Relaxed structures: Sc2ZrS3

In Sc2ZrS3, one Zr atom in 6 was replaced by Ti, Mo or Hf. All runs used one cell of 36 atoms, in which the atoms and the lattice relaxed.

Sc2ZrS3 (P63/mmc), relaxed in r2SCAN:
{"group": "P6_3/mmc", "cell": {"a": 3.601, "c": 18.956}, "sites": [["S", "2a", 0, 0, 0], ["S", "4f", "1/3", "2/3", 0.6635], ["Sc", "4f", "1/3", "2/3", 0.0771], ["Zr", "2b", 0, 0, 0.25]]}

Sc2ZrS3 (P63/mmc), relaxed in PBEsol:
{"group": "P6_3/mmc", "cell": {"a": 3.563, "c": 18.67}, "sites": [["S", "2a", 0, 0, 0], ["S", "4f", "1/3", "2/3", 0.1641], ["Sc", "4f", "1/3", "2/3", 0.5777], ["Zr", "2b", 0, 0, 0.25]]}

Sc2ZrS3 (P63/mmc), relaxed in HSE06:
{"group": "P6_3/mmc", "cell": {"a": 3.579, "c": 18.899}, "sites": [["S", "2a", 0, 0, 0], ["S", "4f", "1/3", "2/3", 0.1638], ["Sc", "4f", "1/3", "2/3", 0.5765], ["Zr", "2b", 0, 0, 0.25]]}

Ti substituting for Zr in Sc2ZrS3 (P63/mmc), 1 in 6, relaxed in r2SCAN:
{"group": "P-62m", "cell": {"a": 6.22, "c": 18.908}, "sites": [["S", "2e", 0, 0, 0.2486], ["S", "4h", "1/3", "2/3", 0.2488], ["S", "6i", 0, 0.3327, 0.4131], ["S", "6i", 0, 0.6749, 0.0845], ["Sc", "6i", 0, 0.3373, 0.1711], ["Sc", "6i", 0, 0.6639, 0.3263], ["Ti", "1a", 0, 0, 0], ["Zr", "1b", 0, 0, 0.5], ["Zr", "2c", "1/3", "2/3", 0], ["Zr", "2d", "1/3", "2/3", 0.5]]}

Ti substituting for Zr in Sc2ZrS3 (P63/mmc), 1 in 6, relaxed in PBEsol:
{"group": "P-62m", "cell": {"a": 6.152, "c": 18.633}, "sites": [["S", "2e", 0, 0, 0.2483], ["S", "4h", "1/3", "2/3", 0.249], ["S", "6i", 0, 0.3328, 0.4138], ["S", "6i", 0, 0.6766, 0.0836], ["Sc", "6i", 0, 0.3377, 0.1706], ["Sc", "6i", 0, 0.6649, 0.3269], ["Ti", "1a", 0, 0, 0], ["Zr", "1b", 0, 0, 0.5], ["Zr", "2c", "1/3", "2/3", 0], ["Zr", "2d", "1/3", "2/3", 0.5]]}

Ti substituting for Zr in Sc2ZrS3 (P63/mmc), 1 in 6, relaxed in HSE06 (doubtful: the cells may differ in a second way, such as a distortion that only some of them made, so their differences needn't come from the stated change):
{"group": "P-62m", "cell": {"a": 6.181, "c": 18.883}, "sites": [["S", "2e", 0, 0, 0.2485], ["S", "4h", "1/3", "2/3", 0.2489], ["S", "6i", 0, 0.3299, 0.4134], ["S", "6i", 0, 0.6787, 0.084], ["Sc", "6i", 0, 0.3477, 0.1719], ["Sc", "6i", 0, 0.6542, 0.3257], ["Ti", "1a", 0, 0, 0], ["Zr", "1b", 0, 0, 0.5], ["Zr", "2c", "1/3", "2/3", 0], ["Zr", "2d", "1/3", "2/3", 0.5]]}

Mo substituting for Zr in Sc2ZrS3 (P63/mmc), 1 in 6, relaxed in r2SCAN:
{"group": "Amm2", "cell": {"a": 18.736, "b": 10.868, "c": 6.352}, "sites": [["Mo", "2a", 0, 0, 0.8483], ["S", "4c", 0.0908, 0, 0.3193], ["S", "4c", 0.2499, 0, 0.004], ["S", "4c", 0.4134, 0, 0.6715], ["S", "8f", 0.0877, 0.1723, 0.8529], ["S", "8f", 0.2496, 0.1637, 0.5075], ["S", "8f", 0.4132, 0.1669, 0.1695], ["Sc", "4c", 0.1619, 0, 0.6743], ["Sc", "4c", 0.3292, 0, 0.3406], ["Sc", "8f", 0.1724, 0.1691, 0.1732], ["Sc", "8f", 0.3278, 0.1667, 0.8361], ["Zr", "2b", 0.5, 0, 0.0016], ["Zr", "4d", 0, 0.1398, 0.5185], ["Zr", "4e", 0.5, 0.1655, 0.503]]}

Mo substituting for Zr in Sc2ZrS3 (P63/mmc), 1 in 6, relaxed in PBEsol:
{"group": "Amm2", "cell": {"a": 18.458, "b": 10.741, "c": 6.267}, "sites": [["Mo", "2a", 0, 0, 0.8547], ["S", "4c", 0.0882, 0, 0.3148], ["S", "4c", 0.2494, 0, 0.0031], ["S", "4c", 0.4139, 0, 0.6718], ["S", "8f", 0.0866, 0.1722, 0.8532], ["S", "8f", 0.2495, 0.1631, 0.5082], ["S", "8f", 0.4139, 0.1669, 0.1696], ["Sc", "4c", 0.161, 0, 0.6724], ["Sc", "4c", 0.3295, 0, 0.3394], ["Sc", "8f", 0.172, 0.1693, 0.1741], ["Sc", "8f", 0.3282, 0.1672, 0.837], ["Zr", "2b", 0.5, 0, 0.0022], ["Zr", "4d", 0, 0.1457, 0.5168], ["Zr", "4e", 0.5, 0.1657, 0.5032]]}

Mo substituting for Zr in Sc2ZrS3 (P63/mmc), 1 in 6, relaxed in HSE06:
{"group": "Amm2", "cell": {"a": 18.679, "b": 10.812, "c": 6.311}, "sites": [["Mo", "2a", 0, 0, 0.8474], ["S", "4c", 0.0906, 0, 0.3145], ["S", "4c", 0.25, 0, 0.0039], ["S", "4c", 0.4139, 0, 0.6738], ["S", "8f", 0.0874, 0.1721, 0.8539], ["S", "8f", 0.2492, 0.1631, 0.508], ["S", "8f", 0.4135, 0.1664, 0.1695], ["Sc", "4c", 0.1606, 0, 0.6716], ["Sc", "4c", 0.3288, 0, 0.3455], ["Sc", "8f", 0.1729, 0.1709, 0.1753], ["Sc", "8f", 0.3271, 0.1683, 0.8331], ["Zr", "2b", 0.5, 0, 0.0019], ["Zr", "4d", 0, 0.1384, 0.517], ["Zr", "4e", 0.5, 0.1648, 0.504]]}

Hf substituting for Zr in Sc2ZrS3 (P63/mmc), 1 in 6, relaxed in r2SCAN:
{"group": "P-62m", "cell": {"a": 6.226, "c": 18.971}, "sites": [["Hf", "1a", 0, 0, 0], ["S", "2e", 0, 0, 0.2496], ["S", "4h", "1/3", "2/3", 0.2499], ["S", "6i", 0, 0.3321, 0.4134], ["S", "6i", 0, 0.6718, 0.0859], ["Sc", "6i", 0, 0.3392, 0.1729], ["Sc", "6i", 0, 0.6618, 0.3269], ["Zr", "1b", 0, 0, 0.5], ["Zr", "2c", "1/3", "2/3", 0], ["Zr", "2d", "1/3", "2/3", 0.5]]}

Hf substituting for Zr in Sc2ZrS3 (P63/mmc), 1 in 6, relaxed in PBEsol:
{"group": "P-62m", "cell": {"a": 6.164, "c": 18.681}, "sites": [["Hf", "1a", 0, 0, 0], ["S", "2e", 0, 0, 0.2497], ["S", "4h", "1/3", "2/3", 0.25], ["S", "6i", 0, 0.3328, 0.4141], ["S", "6i", 0, 0.6706, 0.0853], ["Sc", "6i", 0, 0.3363, 0.1724], ["Sc", "6i", 0, 0.6648, 0.3276], ["Zr", "1b", 0, 0, 0.5], ["Zr", "2c", "1/3", "2/3", 0], ["Zr", "2d", "1/3", "2/3", 0.5]]}

Hf substituting for Zr in Sc2ZrS3 (P63/mmc), 1 in 6, relaxed in HSE06 (doubtful: the cells may differ in a second way, such as a distortion that only some of them made, so their differences needn't come from the stated change):
{"group": "P-62m", "cell": {"a": 6.201, "c": 18.902}, "sites": [["Hf", "1a", 0, 0, 0], ["S", "2e", 0, 0, 0.2497], ["S", "4h", "1/3", "2/3", 0.2499], ["S", "6i", 0, 0.3295, 0.4138], ["S", "6i", 0, 0.6738, 0.0858], ["Sc", "6i", 0, 0.3479, 0.1732], ["Sc", "6i", 0, 0.6529, 0.3266], ["Zr", "1b", 0, 0, 0.5], ["Zr", "2c", "1/3", "2/3", 0], ["Zr", "2d", "1/3", "2/3", 0.5]]}
